Ni5MgAs (P4/mmm)

This crystal was built from Ni5AlAs (P4/mmm) by replacing Al by Mg.

r2SCAN: meta-GGA DFT (VASP), gave the structure
PBEsol: plane-wave DFT (VASP), relaxed for itself
PET-OMat-S: machine-learned potential, relaxed for itself

Computing times, on virtual CPUs of a shared Intel Xeon server
Method | k-points | One run
r2SCAN (VASP) | 11×11×7 | not given
PBEsol (VASP) | 11×11×7 | not given
PET-OMat-S | n/a | under 1 s on 1 CPU
PBEsol+DMFT (w2dynamics) | 14×14×8 | 15 min on 8 CPUs
One run is the wall time to compute the 7-atom cell from scratch, at fixed geometry with those k-points, plus any analysis of its bands, orbitals and charges, which differs between methods. DMFT's k-points and times are for primitive cells, which can have fewer atoms, and one run covers its bands and all the iterations of its loop.

The properties listed below are for a state with no moment on Ni. Optical values are for the mean permittivity over polarisations, from direct transitions, broadened by 0.1 eV or more, and lack excitons, local fields and phonons. They have a k-mesh of their own (18×18×12), which can leave them a few per cent off. Free electrons have Gaussian fillings of 0.2 eV here, and an assumed damping of 0.1 eV. In tests on known metals, the reflectance of orange or red light was typically 5 points off, but up to 30 in coloured ones such as copper and gold. In tests on known crystals, the index and extinction at 193 nm were typically 0.1 off, and at times 0.6. The density of states is a broadened average over interpolated bands, and can be 20% or more from the value at the Fermi level itself.

The crystal is tetragonal (P4/mmm). Its primitive cell in fractional coordinates:
a, b, c = 3.634, 3.634, 6.522 Å; α, β, γ = 90°, 90°, 90°
Mg 0.5 0.5 0
Ni 0 0 0
Ni 0 0.5 0.2804
Ni 0 0.5 0.7196
Ni 0.5 0 0.2804
Ni 0.5 0 0.7196
As 0 0 0.5

At 0 K, PET-OMat-S finds no imaginary vibration in a supercell of 56 atoms.

Formation energy (eV/atom): r2SCAN gives −0.152, PBEsol gives −0.169, PET-OMat-S gives −0.152
Volume per atom (Å³): r2SCAN gives 12.30, PBEsol gives 12.22, PET-OMat-S gives 12.65
Reflectance at 589 nm (%): r2SCAN gives 64.4, PBEsol gives 62.2
Refractive index at 589 nm: r2SCAN gives 2.30, PBEsol gives 2.37
Extinction coefficient at 193 nm: r2SCAN gives 1.82, PBEsol gives 1.88
Bulk modulus (GPa): PET-OMat-S gives 141
Density of states at E_F (states/eV per atom): r2SCAN gives 0.86, PBEsol gives 0.93

It has no band gap in r2SCAN, and the states at the Fermi level are mainly Ni d. Dynamical mean-field theory (PBEsol+DMFT in w2dynamics; U = 8.5 eV and J = 0.93 eV on Ni d; a static U of 2 eV on As p) describes the paramagnet at 600 K. Such results depend on U and J, and some true Mott insulators stay metals. The paramagnet is a Fermi liquid. It has a mass enhancement of 1.6 and no large unscreened d moment.